Relaxed structures: HfTeSe

In HfTeSe, one Se atom in 9 was replaced by S or Cl. All runs used one cell of 27 atoms, in which the atoms and the lattice relaxed.

HfTeSe (P3m1), relaxed in PBE+D3(BJ) (VASP):
{"group": "P3m1", "cell": {"a": 3.791, "c": 6.379}, "sites": [["Hf", "1a", 0, 0, 0.0189], ["Se", "1b", "1/3", "2/3", 0.2555], ["Te", "1c", "2/3", "1/3", 0.7256]]}

S substituting for Se in HfTeSe (P3m1), 1 in 9, relaxed in PBE+D3(BJ) (VASP):
{"group": "R3m", "cell": {"a": 11.354, "c": 19.113}, "sites": [["Hf", "9b", 0.2191, 0.1096, 0.1044], ["Hf", "9b", 0.2222, 0.4443, 0.1044], ["Hf", "9b", 0.2222, 0.4444, 0.4375], ["S", "3a", 0, 0, 0.0351], ["Se", "3a", 0, 0, 0.3586], ["Se", "3a", 0, 0, 0.6917], ["Se", "18c", 0.0012, 0.3343, 0.6922], ["Te", "9b", 0.1103, 0.5551, 0.8697], ["Te", "9b", 0.1109, 0.5555, 0.2022], ["Te", "9b", 0.1111, 0.2222, 0.8688]]}

Cl substituting for Se in HfTeSe (P3m1), 1 in 9, relaxed in PBE+D3(BJ) (VASP):
{"group": "R3m", "cell": {"a": 11.349, "c": 19.151}, "sites": [["Cl", "3a", 0, 0, 0.7006], ["Hf", "9b", 0.2181, 0.4362, 0.4417], ["Hf", "9b", 0.2219, 0.4437, 0.1026], ["Hf", "9b", 0.2222, 0.4444, 0.7713], ["Se", "3a", 0, 0, 0.0254], ["Se", "3a", 0, 0, 0.357], ["Se", "18c", 0.003, 0.3358, 0.3583], ["Te", "9b", 0.1092, 0.2183, 0.5358], ["Te", "9b", 0.1103, 0.5551, 0.8684], ["Te", "9b", 0.1109, 0.2218, 0.8692]]}
